Tetragonal BaSr3Ca2Mo2O12 from first principles

BaSr3Ca2Mo2O12 was derived from Ba2CaMoO6 (Fm-3m) by replacing 75% of the Ba by Sr in an ordered pattern.

Method
r2SCAN: meta-GGA DFT (VASP), gave the structure
HSE06@PBE: hybrid DFT (GPAW), at the r2SCAN geometry
PBE: plane-wave DFT (VASP), relaxed for itself

Computing times, on virtual CPUs of a shared server
Method | k-points | One run
r2SCAN (VASP) | 4×4×3 | not given
r2SCAN (GPAW) | 4×4×3 | 17 min on 8 CPUs
PBE (VASP) | 4×4×3 | not given
TASK (GPAW) | 4×4×3 | 5.8 min on 6 CPUs
HSE06@PBE (GPAW) | 2×2×2 | 3.7 min on 6 CPUs
One run is the wall time to compute the 20-atom cell from scratch, at fixed geometry with those k-points, plus any analysis of its bands, orbitals and charges, which differs between methods.

A machine-learned potential finds that this structure, once disturbed, distorts and gains at least 42 meV per atom.

Structure
{"space_group": "P-4m2 (No. 115)", "abc_angstrom": [5.869, 5.869, 8.298], "angles": [90, 90, 90], "sites": [["O", "8l", 0.2707, 0.2316, 0.2457], ["O", "2g", 0.5, 0, 0.0168], ["O", "2g", 0.5, 0, 0.4777], ["Ca", "2g", 0, 0.5, 0.2515], ["Mo", "2g", 0.5, 0, 0.2454], ["Sr", "1c", 0.5, 0.5, 0.5], ["Sr", "1a", 0, 0, 0], ["Sr", "1b", 0.5, 0.5, 0], ["Ba", "1d", 0, 0, 0.5]]}

Ca has 6 O at 2.23 to 2.25 Å; Mo has 6 O at 1.90 to 1.93 Å.

Stability
At 0 K, the machine-learned potential PET-OMAD-S finds it unstable, with imaginary vibration at the zone centre (down to 170i cm⁻¹).

Properties
Band gap (eV): r2SCAN gives 2.45, HSE06@PBE gives 3.90, PBE gives 2.05
Formation energy (eV/atom): r2SCAN gives −2.925, PBE gives −2.664
Volume per atom (Å³): r2SCAN gives 14.29, PBE gives 14.59

In r2SCAN the gap is nearly direct in this ordered cell; the valence edge is mainly O p; the conduction edge is mainly Mo d.